Relaxed structures: Al2Te5

Biaxial strain was applied to Al2Te5 in the (001) plane. Positive strain is tensile. The atoms and the rest of the lattice relaxed, so that the only stress is the imposed one.

Al2Te5 (Cmc21), relaxed in HSE06+D3 (VASP):
{"group": "Cmc2_1", "cell": {"a": 4.143, "b": 16.057, "c": 13.958}, "sites": [["Al", "4a", 0, 0.1128, 0.3466], ["Al", "4a", 0, 0.4999, 0.9905], ["Te", "4a", 0, 0.0974, 0.537], ["Te", "4a", 0, 0.1939, 0.9165], ["Te", "4a", 0, 0.2588, 0.2718], ["Te", "4a", 0, 0.3532, 0.5625], ["Te", "4a", 0, 0.4844, 0.8004]]}

Al2Te5 (Cmc21), relaxed in LDA (CP2K):
{"group": "Cmc2_1", "cell": {"a": 4.144, "b": 15.63, "c": 13.475}, "sites": [["Al", "4a", 0, 0.1122, 0.3443], ["Al", "4a", 0, 0.4982, 0.4945], ["Te", "4a", 0, 0.098, 0.5409], ["Te", "4a", 0, 0.1953, 0.9153], ["Te", "4a", 0, 0.2604, 0.262], ["Te", "4a", 0, 0.3477, 0.57], ["Te", "4a", 0, 0.4875, 0.7983]]}

Al2Te5 (Cmc21), -1% biaxial strain in the (001) plane, relaxed in HSE06+D3 (VASP):
{"group": "Cmc2_1", "cell": {"a": 4.102, "b": 15.883, "c": 14.017}, "sites": [["Al", "4a", 0, 0.1137, 0.3467], ["Al", "4a", 0, 0.5, 0.49], ["Te", "4a", 0, 0.099, 0.5364], ["Te", "4a", 0, 0.1934, 0.9169], ["Te", "4a", 0, 0.2607, 0.271], ["Te", "4a", 0, 0.3524, 0.5637], ["Te", "4a", 0, 0.4853, 0.8006]]}

Al2Te5 (Cmc21), -1% biaxial strain in the (001) plane, relaxed in rVV10 (our DFT code):
{"group": "Cmc2_1", "cell": {"a": 4.203, "b": 16.012, "c": 13.817}, "sites": [["Al", "4a", 0, 0.1131, 0.3433], ["Al", "4a", 0, 0.4981, 0.9961], ["Te", "4a", 0, 0.102, 0.5404], ["Te", "4a", 0, 0.1931, 0.9146], ["Te", "4a", 0, 0.2608, 0.2625], ["Te", "4a", 0, 0.3517, 0.5686], ["Te", "4a", 0, 0.4872, 0.7998]]}

Al2Te5 (Cmc21), -1% biaxial strain in the (001) plane, relaxed in r2SCAN+D3(BJ) (our DFT code):
{"group": "Cmc2_1", "cell": {"a": 4.122, "b": 15.861, "c": 13.892}, "sites": [["Al", "4a", 0, 0.1135, 0.3461], ["Al", "4a", 0, 0.4988, 0.9919], ["Te", "4a", 0, 0.1001, 0.5384], ["Te", "4a", 0, 0.1932, 0.9158], ["Te", "4a", 0, 0.2602, 0.2673], ["Te", "4a", 0, 0.3529, 0.5654], ["Te", "4a", 0, 0.4856, 0.8003]]}

Al2Te5 (Cmc21), -1% biaxial strain in the (001) plane, relaxed in LDA (CP2K):
{"group": "Cmc2_1", "cell": {"a": 4.102, "b": 15.475, "c": 13.583}, "sites": [["Al", "4a", 0, 0.1137, 0.345], ["Al", "4a", 0, 0.4978, 0.4932], ["Te", "4a", 0, 0.099, 0.54], ["Te", "4a", 0, 0.1946, 0.9158], ["Te", "4a", 0, 0.2626, 0.2619], ["Te", "4a", 0, 0.3471, 0.571], ["Te", "4a", 0, 0.4875, 0.7984]]}

Al2Te5 (Cmc21), +1% biaxial strain in the (001) plane, relaxed in HSE06+D3 (VASP):
{"group": "Cmc2_1", "cell": {"a": 4.185, "b": 16.203, "c": 13.854}, "sites": [["Al", "4a", 0, 0.1119, 0.3464], ["Al", "4a", 0, 0.4998, 0.4912], ["Te", "4a", 0, 0.0955, 0.538], ["Te", "4a", 0, 0.1946, 0.9162], ["Te", "4a", 0, 0.2571, 0.2721], ["Te", "4a", 0, 0.3534, 0.5615], ["Te", "4a", 0, 0.4835, 0.7999]]}

Al2Te5 (Cmc21), +1% biaxial strain in the (001) plane, relaxed in rVV10 (our DFT code):
{"group": "Cmc2_1", "cell": {"a": 4.288, "b": 16.336, "c": 13.612}, "sites": [["Al", "4a", 0, 0.1115, 0.343], ["Al", "4a", 0, 0.498, 0.9983], ["Te", "4a", 0, 0.0992, 0.5429], ["Te", "4a", 0, 0.1941, 0.913], ["Te", "4a", 0, 0.2572, 0.2624], ["Te", "4a", 0, 0.3526, 0.5663], ["Te", "4a", 0, 0.4857, 0.7994]]}

Al2Te5 (Cmc21), +1% biaxial strain in the (001) plane, relaxed in r2SCAN+D3(BJ) (our DFT code):
{"group": "Cmc2_1", "cell": {"a": 4.205, "b": 16.181, "c": 13.711}, "sites": [["Al", "4a", 0, 0.1117, 0.3456], ["Al", "4a", 0, 0.4987, 0.9935], ["Te", "4a", 0, 0.0972, 0.5402], ["Te", "4a", 0, 0.1943, 0.9149], ["Te", "4a", 0, 0.2567, 0.268], ["Te", "4a", 0, 0.354, 0.5632], ["Te", "4a", 0, 0.4842, 0.7998]]}

Al2Te5 (Cmc21), +1% biaxial strain in the (001) plane, relaxed in LDA (CP2K):
{"group": "Cmc2_1", "cell": {"a": 4.185, "b": 15.787, "c": 13.374}, "sites": [["Al", "4a", 0, 0.1113, 0.3439], ["Al", "4a", 0, 0.4987, 0.4958], ["Te", "4a", 0, 0.0971, 0.542], ["Te", "4a", 0, 0.1958, 0.9146], ["Te", "4a", 0, 0.2586, 0.262], ["Te", "4a", 0, 0.3484, 0.5689], ["Te", "4a", 0, 0.487, 0.7982]]}

Al2Te5 (Cmc21), +2% biaxial strain in the (001) plane, relaxed in HSE06+D3 (VASP):
{"group": "Cmc2_1", "cell": {"a": 4.226, "b": 16.364, "c": 13.772}, "sites": [["Al", "4a", 0, 0.1111, 0.3465], ["Al", "4a", 0, 0.4994, 0.4915], ["Te", "4a", 0, 0.0933, 0.5389], ["Te", "4a", 0, 0.1953, 0.9158], ["Te", "4a", 0, 0.2554, 0.2727], ["Te", "4a", 0, 0.3537, 0.5604], ["Te", "4a", 0, 0.4825, 0.7995]]}

Al2Te5 (Cmc21), +2% biaxial strain in the (001) plane, relaxed in rVV10 (our DFT code):
{"group": "Cmc2_1", "cell": {"a": 4.331, "b": 16.498, "c": 13.512}, "sites": [["Al", "4a", 0, 0.1109, 0.3431], ["Al", "4a", 0, 0.4982, 0.9992], ["Te", "4a", 0, 0.0974, 0.5443], ["Te", "4a", 0, 0.1946, 0.9122], ["Te", "4a", 0, 0.2555, 0.2623], ["Te", "4a", 0, 0.3528, 0.5651], ["Te", "4a", 0, 0.4846, 0.7991]]}

Al2Te5 (Cmc21), +2% biaxial strain in the (001) plane, relaxed in r2SCAN+D3(BJ) (our DFT code):
{"group": "Cmc2_1", "cell": {"a": 4.247, "b": 16.342, "c": 13.62}, "sites": [["Al", "4a", 0, 0.111, 0.3456], ["Al", "4a", 0, 0.499, 0.9942], ["Te", "4a", 0, 0.0953, 0.5413], ["Te", "4a", 0, 0.1949, 0.9143], ["Te", "4a", 0, 0.2549, 0.2683], ["Te", "4a", 0, 0.3543, 0.5621], ["Te", "4a", 0, 0.4833, 0.7995]]}

Al2Te5 (Cmc21), +2% biaxial strain in the (001) plane, relaxed in LDA (CP2K):
{"group": "Cmc2_1", "cell": {"a": 4.227, "b": 15.944, "c": 13.271}, "sites": [["Al", "4a", 0, 0.1107, 0.3437], ["Al", "4a", 0, 0.4991, 0.4971], ["Te", "4a", 0, 0.096, 0.5433], ["Te", "4a", 0, 0.1961, 0.9137], ["Te", "4a", 0, 0.257, 0.2619], ["Te", "4a", 0, 0.3491, 0.5676], ["Te", "4a", 0, 0.4859, 0.798]]}

Al2Te5 (Cmc21), +2% biaxial strain in the (001) plane, other dimensions held, relaxed in HSE06+D3 (VASP):
{"group": "Cmc2_1", "cell": {"a": 4.226, "b": 16.364, "c": 13.936}, "sites": [["Al", "4a", 0, 0.1113, 0.3472], ["Al", "4a", 0, 0.4994, 0.4903], ["Te", "4a", 0, 0.0932, 0.5374], ["Te", "4a", 0, 0.1952, 0.9163], ["Te", "4a", 0, 0.2556, 0.2746], ["Te", "4a", 0, 0.3539, 0.5592], ["Te", "4a", 0, 0.4823, 0.8004]]}

Al2Te5 (Cmc21), +2% biaxial strain in the (001) plane, other dimensions held, relaxed in rVV10 (our DFT code):
{"group": "Cmc2_1", "cell": {"a": 4.331, "b": 16.498, "c": 13.714}, "sites": [["Al", "4a", 0, 0.1106, 0.3437], ["Al", "4a", 0, 0.4989, 0.9971], ["Te", "4a", 0, 0.0967, 0.5419], ["Te", "4a", 0, 0.195, 0.9135], ["Te", "4a", 0, 0.2555, 0.265], ["Te", "4a", 0, 0.3527, 0.5645], ["Te", "4a", 0, 0.4848, 0.7997]]}

Al2Te5 (Cmc21), +2% biaxial strain in the (001) plane, other dimensions held, relaxed in r2SCAN+D3(BJ) (our DFT code):
{"group": "Cmc2_1", "cell": {"a": 4.247, "b": 16.342, "c": 13.801}, "sites": [["Al", "4a", 0, 0.1108, 0.3462], ["Al", "4a", 0, 0.4994, 0.9926], ["Te", "4a", 0, 0.0947, 0.5393], ["Te", "4a", 0, 0.1951, 0.9152], ["Te", "4a", 0, 0.255, 0.2706], ["Te", "4a", 0, 0.3542, 0.5612], ["Te", "4a", 0, 0.4833, 0.8002]]}

Al2Te5 (Cmc21), +2% biaxial strain in the (001) plane, other dimensions held, relaxed in LDA (CP2K):
{"group": "Cmc2_1", "cell": {"a": 4.227, "b": 15.944, "c": 13.478}, "sites": [["Al", "4a", 0, 0.1106, 0.3445], ["Al", "4a", 0, 0.4984, 0.4949], ["Te", "4a", 0, 0.0952, 0.5409], ["Te", "4a", 0, 0.1962, 0.9149], ["Te", "4a", 0, 0.2572, 0.2647], ["Te", "4a", 0, 0.3491, 0.5667], ["Te", "4a", 0, 0.4858, 0.7988]]}
